Magnetic moments of Sm2Co18Si4C3 (C2/m)

The starting structure is Materials Project mp-1219302.

Method
VASP relaxed the atoms and the lattice in PBE, with PBE PAW potentials (C, Si, Co, Sm_3), a 520 eV cutoff, Gaussian smearing of 0.1 eV and 4×4×5 k-points along the computed cell's own vectors. The spins are collinear and spin–orbit coupling is left out, so no moment has an orbital part. An atom's moment is the part within a sphere round it, so the atoms' moments needn't add up to the cell's. In a test, such moments on V to Ni lay typically 0.2 to 0.4 μB from measured ordered moments.

Computing times, on virtual CPUs of a shared Intel Xeon server
Method | k-points | Work | Runs | Total CPU time
PBE (VASP) | 4×4×5 | 1 cell of 27 atoms, relaxed | 2 | 3.4 h
A total includes any relaxation, mostly from another method's geometry, and further runs for band edges, spin states, other properties or references, whose cells and meshes can differ.

The 4f electrons of Sm are frozen in the core, as in Sm³⁺, so no computed moment includes theirs. By Hund's rules the free ion has 0.71 μB, from spin and orbit together, and a crystal's field can lower that. The PBE formation energy is against the pure elements, each relaxed by the same method, and has no fitted corrections. In a test on known compounds, such values lay typically 0.05 eV per atom from measured enthalpies, and over 0.18 in one case of ten. It doesn't show whether the crystal is stable against other compounds.

Results
Net spin moment of the 27-atom cell, without the 4f electrons of Sm: PBE gives 12.36 μB
Formation energy: PBE gives −0.285 eV/atom
Volume: PBE gives 11.55 Å³ per atom

In PBE the state given has parallel spins, and no gap or one of under 0.1 eV. Its spins started with sizes of 2.5 μB on Co. The crystal was relaxed from a start with parallel spins. No other order was tried, so the true one is left open. The relaxation kept the symmetry of the atoms and their starting spins. Any distortions of under 0.02 Å were then averaged out.

Structure
The crystal is monoclinic, C2/m (No. 12), with a = 11.744 Å, b = 9.880 Å, c = 6.383 Å, β = 122.6°. These and the sites are of the conventional cell, and the computed one has 27 atoms.

Element | Site | Position | Spin moment in PBE, without the 4f electrons of Sm (μB)
C | 4e | 1/4, 1/4, 0 | −0.03
C | 2b | 0, 1/2, 0 | −0.03
Si | 2a | 0, 0, 0 | −0.04
Si | 4f | 1/4, 1/4, 1/2 | −0.03
Si | 2d | 0, 1/2, 1/2 | −0.03
Co | 8j | 0.0464, 0.3733, 0.2419 | 0.55
Co | 8j | 0.1235, 0.2011, 0.0692 | 0.53
Co | 8j | 0.0452, 0.1212, 0.3569 | 1.16
Co | 8j | 0.3772, 0.2078, 0.3233 | 0.48
Co | 4i | 0.2485, 0, 0.3829 | 1.20
Sm | 4i | 0.7539, 0, 0.1309 | −0.09